Relaxed structures: In2Te

In In2Te, every Te atom was replaced by S or Se. Each began in the structure of In2Te, and the atoms and the lattice relaxed within its symmetry.

In2Te (Fmm2), unstable to distortion according to a learned potential, relaxed in r2SCAN (VASP):
{"group": "Fmm2", "cell": {"a": 4.528, "b": 12.169, "c": 7.147}, "sites": [["In", "8c", 0, 0.1569, 0.0014], ["Te", "4a", 0, 0, 0.3414]]}

In2S (Fmm2), unstable to distortion according to a learned potential, relaxed in r2SCAN (VASP):
{"group": "Fmm2", "cell": {"a": 4.13, "b": 12.153, "c": 6.305}, "sites": [["In", "8c", 0, 0.1445, 0.9995], ["S", "4a", 0, 0, 0.3453]]}

In2S (Fmm2), unstable to distortion according to a learned potential, relaxed in PBEsol (GPAW):
{"group": "Fmm2", "cell": {"a": 4.019, "b": 11.887, "c": 6.114}, "sites": [["In", "8c", 0, 0.1475, 0.9976], ["S", "4a", 0, 0, 0.349]]}

In2Se (Fmm2), unstable to distortion according to a learned potential, relaxed in r2SCAN (VASP):
{"group": "Fmm2", "cell": {"a": 4.324, "b": 12.039, "c": 6.606}, "sites": [["In", "8c", 0, 0.1498, 0], ["Se", "4a", 0, 0, 0.3442]]}

In2Se (Fmm2), unstable to distortion according to a learned potential, relaxed in PBEsol (GPAW):
{"group": "Fmm2", "cell": {"a": 4.347, "b": 11.576, "c": 6.215}, "sites": [["In", "8c", 0, 0.1545, 0.9948], ["Se", "4a", 0, 0, 0.3546]]}

In2Se (Fmm2), held on the lattice of In2Te, relaxed in r2SCAN (VASP):
{"group": "Fmm2", "cell": {"a": 4.528, "b": 12.167, "c": 7.147}, "sites": [["In", "8c", 0, 0.1439, 0.0026], ["Se", "4a", 0, 0, 0.339]]}

In2Se (Fmm2), held on the lattice of In2Te, relaxed in PBEsol (GPAW):
{"group": "Fmm2", "cell": {"a": 4.511, "b": 11.765, "c": 6.651}, "sites": [["In", "8c", 0, 0.1495, 0.9991], ["Se", "4a", 0, 0, 0.3461]]}
